Relaxed structures: CdHgZn4S6

In CdHgZn4S6, every Zn atom was replaced by Be or Mg. Each began in the structure of CdHgZn4S6, and the atoms and the lattice relaxed within its symmetry.

CdHgZn4S6 (P3m1), relaxed in LDA (VASP):
{"group": "P3m1", "cell": {"a": 3.842, "c": 19.214}, "sites": [["Cd", "1a", 0, 0, 0.8459], ["Hg", "1c", "2/3", "1/3", 0.663], ["S", "1a", 0, 0, 0.2905], ["S", "1a", 0, 0, 0.6048], ["S", "1a", 0, 0, 0.9752], ["S", "1c", "2/3", "1/3", 0.1328], ["S", "1c", "2/3", "1/3", 0.4483], ["S", "1c", "2/3", "1/3", 0.7913], ["Zn", "1a", 0, 0, 0.1709], ["Zn", "1a", 0, 0, 0.4857], ["Zn", "1c", "2/3", "1/3", 0.0131], ["Zn", "1c", "2/3", "1/3", 0.3285]]}

CdHgZn4S6 (P3m1), relaxed in r2SCANh (VASP):
{"group": "P3m1", "cell": {"a": 3.91, "c": 19.486}, "sites": [["Cd", "1a", 0, 0, 0.8448], ["Hg", "1c", "2/3", "1/3", 0.662], ["S", "1a", 0, 0, 0.2909], ["S", "1a", 0, 0, 0.6052], ["S", "1a", 0, 0, 0.9748], ["S", "1c", "2/3", "1/3", 0.1331], ["S", "1c", "2/3", "1/3", 0.4486], ["S", "1c", "2/3", "1/3", 0.7907], ["Zn", "1a", 0, 0, 0.1713], ["Zn", "1a", 0, 0, 0.4861], ["Zn", "1c", "2/3", "1/3", 0.0135], ["Zn", "1c", "2/3", "1/3", 0.329]]}

CdHgBe4S6 (P3m1), relaxed in PBEsol (our DFT code):
{"group": "P3m1", "cell": {"a": 3.598, "c": 18.548}, "sites": [["Be", "1a", 0, 0, 0.1764], ["Be", "1a", 0, 0, 0.4731], ["Be", "1c", "2/3", "1/3", 0.0273], ["Be", "1c", "2/3", "1/3", 0.3253], ["Cd", "1a", 0, 0, 0.8585], ["Hg", "1c", "2/3", "1/3", 0.6583], ["S", "1a", 0, 0, 0.2888], ["S", "1a", 0, 0, 0.5843], ["S", "1a", 0, 0, 0.9917], ["S", "1c", "2/3", "1/3", 0.1399], ["S", "1c", "2/3", "1/3", 0.4377], ["S", "1c", "2/3", "1/3", 0.7888]]}

CdHgBe4S6 (P3m1), relaxed in r2SCAN (our DFT code):
{"group": "P3m1", "cell": {"a": 3.627, "c": 18.694}, "sites": [["Be", "1a", 0, 0, 0.1768], ["Be", "1a", 0, 0, 0.4734], ["Be", "1c", "2/3", "1/3", 0.0278], ["Be", "1c", "2/3", "1/3", 0.3256], ["Cd", "1a", 0, 0, 0.8582], ["Hg", "1c", "2/3", "1/3", 0.6581], ["S", "1a", 0, 0, 0.2886], ["S", "1a", 0, 0, 0.5841], ["S", "1a", 0, 0, 0.9915], ["S", "1c", "2/3", "1/3", 0.1398], ["S", "1c", "2/3", "1/3", 0.4375], ["S", "1c", "2/3", "1/3", 0.7887]]}

CdHgBe4S6 (P3m1), relaxed in LDA (VASP):
{"group": "P3m1", "cell": {"a": 3.571, "c": 18.444}, "sites": [["Be", "1a", 0, 0, 0.1764], ["Be", "1a", 0, 0, 0.4728], ["Be", "1c", "2/3", "1/3", 0.0274], ["Be", "1c", "2/3", "1/3", 0.3251], ["Cd", "1a", 0, 0, 0.859], ["Hg", "1c", "2/3", "1/3", 0.6585], ["S", "1a", 0, 0, 0.2886], ["S", "1a", 0, 0, 0.5837], ["S", "1a", 0, 0, 0.9919], ["S", "1c", "2/3", "1/3", 0.1399], ["S", "1c", "2/3", "1/3", 0.4374], ["S", "1c", "2/3", "1/3", 0.7891]]}

CdHgBe4S6 (P3m1), relaxed in r2SCANh (VASP):
{"group": "P3m1", "cell": {"a": 3.626, "c": 18.667}, "sites": [["Be", "1a", 0, 0, 0.1768], ["Be", "1a", 0, 0, 0.4734], ["Be", "1c", "2/3", "1/3", 0.0279], ["Be", "1c", "2/3", "1/3", 0.3257], ["Cd", "1a", 0, 0, 0.858], ["Hg", "1c", "2/3", "1/3", 0.6578], ["S", "1a", 0, 0, 0.2887], ["S", "1a", 0, 0, 0.5842], ["S", "1a", 0, 0, 0.9915], ["S", "1c", "2/3", "1/3", 0.1398], ["S", "1c", "2/3", "1/3", 0.4375], ["S", "1c", "2/3", "1/3", 0.7886]]}

CdHgMg4S6 (P3m1), relaxed in PBEsol (our DFT code):
{"group": "P3m1", "cell": {"a": 4.069, "c": 19.572}, "sites": [["Cd", "1a", 0, 0, 0.8381], ["Hg", "1c", "2/3", "1/3", 0.664], ["Mg", "1a", 0, 0, 0.167], ["Mg", "1a", 0, 0, 0.4917], ["Mg", "1c", "2/3", "1/3", 0.0044], ["Mg", "1c", "2/3", "1/3", 0.3295], ["S", "1a", 0, 0, 0.2921], ["S", "1a", 0, 0, 0.6176], ["S", "1a", 0, 0, 0.9675], ["S", "1c", "2/3", "1/3", 0.1296], ["S", "1c", "2/3", "1/3", 0.4546], ["S", "1c", "2/3", "1/3", 0.7939]]}

CdHgMg4S6 (P3m1), relaxed in r2SCAN (our DFT code):
{"group": "P3m1", "cell": {"a": 4.079, "c": 19.733}, "sites": [["Cd", "1a", 0, 0, 0.8389], ["Hg", "1c", "2/3", "1/3", 0.664], ["Mg", "1a", 0, 0, 0.1675], ["Mg", "1a", 0, 0, 0.491], ["Mg", "1c", "2/3", "1/3", 0.0055], ["Mg", "1c", "2/3", "1/3", 0.3295], ["S", "1a", 0, 0, 0.2919], ["S", "1a", 0, 0, 0.6159], ["S", "1a", 0, 0, 0.9684], ["S", "1c", "2/3", "1/3", 0.13], ["S", "1c", "2/3", "1/3", 0.4538], ["S", "1c", "2/3", "1/3", 0.7937]]}

CdHgMg4S6 (P3m1), relaxed in LDA (VASP):
{"group": "P3m1", "cell": {"a": 4.032, "c": 19.409}, "sites": [["Cd", "1a", 0, 0, 0.8386], ["Hg", "1c", "2/3", "1/3", 0.6641], ["Mg", "1a", 0, 0, 0.167], ["Mg", "1a", 0, 0, 0.4913], ["Mg", "1c", "2/3", "1/3", 0.0047], ["Mg", "1c", "2/3", "1/3", 0.3293], ["S", "1a", 0, 0, 0.2921], ["S", "1a", 0, 0, 0.6169], ["S", "1a", 0, 0, 0.9679], ["S", "1c", "2/3", "1/3", 0.1298], ["S", "1c", "2/3", "1/3", 0.4544], ["S", "1c", "2/3", "1/3", 0.794]]}

CdHgMg4S6 (P3m1), relaxed in r2SCANh (VASP):
{"group": "P3m1", "cell": {"a": 4.07, "c": 19.689}, "sites": [["Cd", "1a", 0, 0, 0.8392], ["Hg", "1c", "2/3", "1/3", 0.6636], ["Mg", "1a", 0, 0, 0.1678], ["Mg", "1a", 0, 0, 0.4905], ["Mg", "1c", "2/3", "1/3", 0.0061], ["Mg", "1c", "2/3", "1/3", 0.3293], ["S", "1a", 0, 0, 0.2919], ["S", "1a", 0, 0, 0.6153], ["S", "1a", 0, 0, 0.9689], ["S", "1c", "2/3", "1/3", 0.1304], ["S", "1c", "2/3", "1/3", 0.4535], ["S", "1c", "2/3", "1/3", 0.7935]]}
